Relaxed structures: CuGaAl

In CuGaAl, every Cu atom was replaced by Ni, Zn or Pd. Each began in the structure of CuGaAl, and the atoms and the lattice relaxed within its symmetry.

CuGaAl (F-43m), relaxed in LDA (VASP):
{"group": "F-43m", "cell": {"a": 5.654}, "sites": [["Al", "4d", 0.25, 0.25, 0.75], ["Cu", "4a", 0, 0, 0], ["Ga", "4c", 0.25, 0.25, 0.25]]}

CuGaAl (F-43m), relaxed in vdW-DF3-opt2 (Quantum ESPRESSO):
{"group": "F-43m", "cell": {"a": 5.735}, "sites": [["Al", "4d", 0.25, 0.25, 0.75], ["Cu", "4a", 0, 0, 0], ["Ga", "4c", 0.25, 0.25, 0.25]]}

CuGaAl (F-43m), relaxed in r2SCAN+rVV10 (VASP):
{"group": "F-43m", "cell": {"a": 5.702}, "sites": [["Al", "4d", 0.25, 0.25, 0.75], ["Cu", "4a", 0, 0, 0], ["Ga", "4c", 0.25, 0.25, 0.25]]}

CuGaAl (F-43m), relaxed in HSE06 (our DFT code):
{"group": "F-43m", "cell": {"a": 5.757}, "sites": [["Al", "4d", 0.25, 0.25, 0.75], ["Cu", "4a", 0, 0, 0], ["Ga", "4c", 0.25, 0.25, 0.25]]}

CuGaAl (F-43m), relaxed in HISS (our DFT code):
{"group": "F-43m", "cell": {"a": 5.731}, "sites": [["Al", "4d", 0.25, 0.25, 0.75], ["Cu", "4a", 0, 0, 0], ["Ga", "4c", 0.25, 0.25, 0.25]]}

NiGaAl (F-43m), relaxed in PBEsol (our DFT code):
{"group": "F-43m", "cell": {"a": 5.612}, "sites": [["Al", "4d", 0.25, 0.25, 0.75], ["Ga", "4c", 0.25, 0.25, 0.25], ["Ni", "4a", 0, 0, 0]]}

NiGaAl (F-43m), relaxed in LDA (VASP):
{"group": "F-43m", "cell": {"a": 5.559}, "sites": [["Al", "4d", 0.25, 0.25, 0.75], ["Ga", "4c", 0.25, 0.25, 0.25], ["Ni", "4a", 0, 0, 0]]}

NiGaAl (F-43m), relaxed in r2SCAN+rVV10 (VASP):
{"group": "F-43m", "cell": {"a": 5.606}, "sites": [["Al", "4d", 0.25, 0.25, 0.75], ["Ga", "4c", 0.25, 0.25, 0.25], ["Ni", "4a", 0, 0, 0]]}

NiGaAl (F-43m), relaxed in HSE06 (our DFT code):
{"group": "F-43m", "cell": {"a": 5.632}, "sites": [["Al", "4d", 0.25, 0.25, 0.75], ["Ga", "4c", 0.25, 0.25, 0.25], ["Ni", "4a", 0, 0, 0]]}

NiGaAl (F-43m), relaxed in HISS (our DFT code):
{"group": "F-43m", "cell": {"a": 5.607}, "sites": [["Al", "4d", 0.25, 0.25, 0.75], ["Ga", "4c", 0.25, 0.25, 0.25], ["Ni", "4a", 0, 0, 0]]}

ZnGaAl (F-43m), relaxed in PBEsol (our DFT code):
{"group": "F-43m", "cell": {"a": 5.941}, "sites": [["Al", "4d", 0.25, 0.25, 0.75], ["Ga", "4c", 0.25, 0.25, 0.25], ["Zn", "4a", 0, 0, 0]]}

ZnGaAl (F-43m), relaxed in LDA (VASP):
{"group": "F-43m", "cell": {"a": 5.879}, "sites": [["Al", "4d", 0.25, 0.25, 0.75], ["Ga", "4c", 0.25, 0.25, 0.25], ["Zn", "4a", 0, 0, 0]]}

ZnGaAl (F-43m), relaxed in r2SCAN+rVV10 (VASP):
{"group": "F-43m", "cell": {"a": 5.929}, "sites": [["Al", "4d", 0.25, 0.25, 0.75], ["Ga", "4c", 0.25, 0.25, 0.25], ["Zn", "4a", 0, 0, 0]]}

ZnGaAl (F-43m), relaxed in HSE06 (our DFT code):
{"group": "F-43m", "cell": {"a": 6.013}, "sites": [["Al", "4d", 0.25, 0.25, 0.75], ["Ga", "4c", 0.25, 0.25, 0.25], ["Zn", "4a", 0, 0, 0]]}

ZnGaAl (F-43m), relaxed in HISS (our DFT code):
{"group": "F-43m", "cell": {"a": 5.978}, "sites": [["Al", "4d", 0.25, 0.25, 0.75], ["Ga", "4c", 0.25, 0.25, 0.25], ["Zn", "4a", 0, 0, 0]]}

PdGaAl (F-43m), relaxed in PBEsol (our DFT code):
{"group": "F-43m", "cell": {"a": 5.884}, "sites": [["Al", "4d", 0.25, 0.25, 0.75], ["Ga", "4c", 0.25, 0.25, 0.25], ["Pd", "4a", 0, 0, 0]]}

PdGaAl (F-43m), relaxed in LDA (VASP):
{"group": "F-43m", "cell": {"a": 5.839}, "sites": [["Al", "4d", 0.25, 0.25, 0.75], ["Ga", "4c", 0.25, 0.25, 0.25], ["Pd", "4a", 0, 0, 0]]}

PdGaAl (F-43m), relaxed in vdW-DF3-opt2 (Quantum ESPRESSO):
{"group": "F-43m", "cell": {"a": 5.919}, "sites": [["Al", "4d", 0.25, 0.25, 0.75], ["Ga", "4c", 0.25, 0.25, 0.25], ["Pd", "4a", 0, 0, 0]]}

PdGaAl (F-43m), relaxed in r2SCAN+rVV10 (VASP):
{"group": "F-43m", "cell": {"a": 5.887}, "sites": [["Al", "4d", 0.25, 0.25, 0.75], ["Ga", "4c", 0.25, 0.25, 0.25], ["Pd", "4a", 0, 0, 0]]}

PdGaAl (F-43m), relaxed in HSE06 (our DFT code):
{"group": "F-43m", "cell": {"a": 5.91}, "sites": [["Al", "4d", 0.25, 0.25, 0.75], ["Ga", "4c", 0.25, 0.25, 0.25], ["Pd", "4a", 0, 0, 0]]}

PdGaAl (F-43m), relaxed in HISS (our DFT code):
{"group": "F-43m", "cell": {"a": 5.895}, "sites": [["Al", "4d", 0.25, 0.25, 0.75], ["Ga", "4c", 0.25, 0.25, 0.25], ["Pd", "4a", 0, 0, 0]]}

NiGaAl (F-43m), held on the lattice of CuGaAl, spin-polarized, relaxed in r2SCAN (our DFT code):
{"group": "F-43m", "cell": {"a": 5.718}, "sites": [["Al", "4d", 0.25, 0.25, 0.75], ["Ga", "4c", 0.25, 0.25, 0.25], ["Ni", "4a", 0, 0, 0]]}

NiGaAl (F-43m), held on the lattice of CuGaAl, spin-polarized, relaxed in PBEsol (our DFT code):
{"group": "F-43m", "cell": {"a": 5.708}, "sites": [["Al", "4d", 0.25, 0.25, 0.75], ["Ga", "4c", 0.25, 0.25, 0.25], ["Ni", "4a", 0, 0, 0]]}

NiGaAl (F-43m), held on the lattice of CuGaAl, spin-polarized, relaxed in LDA (VASP):
{"group": "F-43m", "cell": {"a": 5.654}, "sites": [["Al", "4d", 0.25, 0.25, 0.75], ["Ga", "4c", 0.25, 0.25, 0.25], ["Ni", "4a", 0, 0, 0]]}

NiGaAl (F-43m), held on the lattice of CuGaAl, spin-polarized, relaxed in r2SCAN+rVV10 (VASP):
{"group": "F-43m", "cell": {"a": 5.702}, "sites": [["Al", "4d", 0.25, 0.25, 0.75], ["Ga", "4c", 0.25, 0.25, 0.25], ["Ni", "4a", 0, 0, 0]]}
